Relaxed structures: GaAlS3

Films of GaAlS3 with (100) faces were cut to different thicknesses. Each has the bulk's composition, and bare surfaces. Indices refer to the conventional cell of the ordered crystal (C2/m). The in-plane lattice was held at the bulk's, and all atoms relaxed.

GaAlS3 (C2/m), relaxed in PBEsol (VASP):
{"group": "C2/m", "cell": {"a": 15.494, "b": 3.617, "c": 6.965, "beta": 102.7}, "sites": [["Al", "4i", 0.0882, 0, 0.8004], ["Ga", "4i", 0.1604, 0.5, 0.3141], ["S", "4i", 0.002, 0.5, 0.7496], ["S", "4i", 0.1714, 0, 0.5638], ["S", "4i", 0.1796, 0, 0.1025]]}

The (100) surface of GaAlS3 (C2/m), 7.6 Å film, relaxed in PBEsol (VASP):
10
Lattice="6.9647 0 0 0 3.6165 0 0 0 18.4441" pbc="T T F"
S 1.971 1.808 6.489
S 5.071 1.808 6.489
Ga 3.521 0 7.074
Al 0.039 1.808 7.707
S 0.039 0 9.03
S 3.521 0 9.414
Al 3.521 1.808 10.737
Ga 0.039 0 11.37
S 1.589 1.808 11.955
S 5.454 1.808 11.955

The (100) surface of GaAlS3 (C2/m), 15.1 Å film, relaxed in PBEsol (VASP):
20
Lattice="6.9647 0 0 0 3.6165 0 0 0 25.9944" pbc="T T F"
S 1.973 1.808 6.491
S 5.103 1.808 6.451
Ga 3.567 0 7.007
Al 0.056 1.808 7.738
S 6.786 0 9.066
S 3.271 0 9.323
Al 3.599 1.808 10.595
Ga 0.029 0 11.49
S 1.657 1.808 11.82
S 5.433 1.808 11.886
S 3.389 0 14.109
S 0.2 0 14.174
Ga 1.829 1.808 14.504
Al 5.224 0 15.399
S 5.552 1.808 16.672
S 2.037 1.808 16.929
Al 1.802 0 18.257
Ga 5.255 1.808 18.988
S 3.719 0 19.544
S 6.849 0 19.503

The (100) surface of GaAlS3 (C2/m), 22.7 Å film, relaxed in PBEsol (VASP):
30
Lattice="6.9647 0 0 0 3.6165 0 0 0 33.5448" pbc="T T F"
S 5.116 1.808 6.449
S 1.983 1.808 6.489
Ga 3.579 0 6.997
Al 0.066 1.808 7.742
S 6.804 0 9.072
S 3.283 0 9.313
Al 3.618 1.808 10.58
Ga 0.017 0 11.515
S 1.669 1.808 11.8
S 5.437 1.808 11.885
S 3.454 0 14.057
S 0.225 0 14.16
Ga 1.901 1.808 14.378
Al 5.265 0 15.419
S 5.308 1.808 16.725
S 1.812 1.808 16.82
Al 1.856 0 18.126
Ga 5.219 1.808 19.166
S 6.895 0 19.385
S 3.666 0 19.488
S 1.684 1.808 21.66
S 5.452 1.808 21.745
Ga 0.139 0 22.03
Al 3.503 1.808 22.965
S 3.837 0 24.231
S 0.316 0 24.472
Al 0.089 1.808 25.803
Ga 3.541 0 26.547
S 2.004 1.808 27.096
S 5.137 1.808 27.055
